Relaxed structures: HfGa2Al3

In HfGa2Al3, a fraction x of the Hf atoms was replaced by Ti. Every composition used one cell of 12 atoms with 2 of these sites, and the atoms and the lattice relaxed.

HfGa2Al3 (P-4m2), relaxed in PBEsol:
{"group": "P-4m2", "cell": {"a": 3.996, "c": 6.6}, "sites": [["Al", "1b", 0.5, 0.5, 0], ["Al", "2g", 0, 0.5, 0.3176], ["Ga", "2g", 0, 0.5, 0.7002], ["Hf", "1a", 0, 0, 0]]}

HfGa2Al3 (P-4m2), relaxed in r2SCAN+D3(BJ)-ATM:
{"group": "P-4m2", "cell": {"a": 4.004, "c": 6.567}, "sites": [["Al", "1b", 0.5, 0.5, 0], ["Al", "2g", 0, 0.5, 0.3174], ["Ga", "2g", 0, 0.5, 0.6995], ["Hf", "1a", 0, 0, 0]]}

HfGa2Al3 (P-4m2), relaxed in HSE06:
{"group": "P-4m2", "cell": {"a": 4.054, "c": 6.585}, "sites": [["Al", "1b", 0.5, 0.5, 0], ["Al", "2g", 0, 0.5, 0.3158], ["Ga", "2g", 0, 0.5, 0.6982], ["Hf", "1a", 0, 0, 0]]}

HfTiGa4Al6 (I-42m), relaxed in PBEsol:
{"group": "I-42m", "cell": {"a": 5.58, "c": 13.116}, "sites": [["Al", "4c", 0, 0.5, 0], ["Al", "8i", 0.2476, 0.2476, 0.8414], ["Ga", "8i", 0.247, 0.247, 0.1483], ["Hf", "2b", 0, 0, 0.5], ["Ti", "2a", 0, 0, 0]]}

HfTiGa4Al6 (I-42m), relaxed in r2SCAN+D3(BJ)-ATM:
{"group": "I-42m", "cell": {"a": 5.591, "c": 13.042}, "sites": [["Al", "4c", 0, 0.5, 0], ["Al", "8i", 0.2473, 0.2473, 0.8416], ["Ga", "8i", 0.2471, 0.2471, 0.1486], ["Hf", "2b", 0, 0, 0.5], ["Ti", "2a", 0, 0, 0]]}

HfTiGa4Al6 (I-42m), relaxed in HSE06:
{"group": "I-42m", "cell": {"a": 5.671, "c": 13.027}, "sites": [["Al", "4c", 0, 0.5, 0], ["Al", "8i", 0.2469, 0.2469, 0.8425], ["Ga", "8i", 0.2469, 0.2469, 0.1493], ["Hf", "2b", 0, 0, 0.5], ["Ti", "2a", 0, 0, 0]]}

TiGa2Al3 (P-4m2), relaxed in PBEsol:
{"group": "P-4m2", "cell": {"a": 3.883, "c": 6.526}, "sites": [["Al", "1b", 0.5, 0.5, 0], ["Al", "2g", 0, 0.5, 0.3168], ["Ga", "2g", 0, 0.5, 0.707], ["Ti", "1a", 0, 0, 0]]}

TiGa2Al3 (P-4m2), relaxed in r2SCAN+D3(BJ)-ATM:
{"group": "P-4m2", "cell": {"a": 3.89, "c": 6.484}, "sites": [["Al", "1b", 0.5, 0.5, 0], ["Al", "2g", 0, 0.5, 0.3163], ["Ga", "2g", 0, 0.5, 0.7064], ["Ti", "1a", 0, 0, 0]]}

TiGa2Al3 (P-4m2), relaxed in HSE06:
{"group": "P-4m2", "cell": {"a": 3.953, "c": 6.449}, "sites": [["Al", "1b", 0.5, 0.5, 0], ["Al", "2g", 0, 0.5, 0.3144], ["Ga", "2g", 0, 0.5, 0.7049], ["Ti", "1a", 0, 0, 0]]}
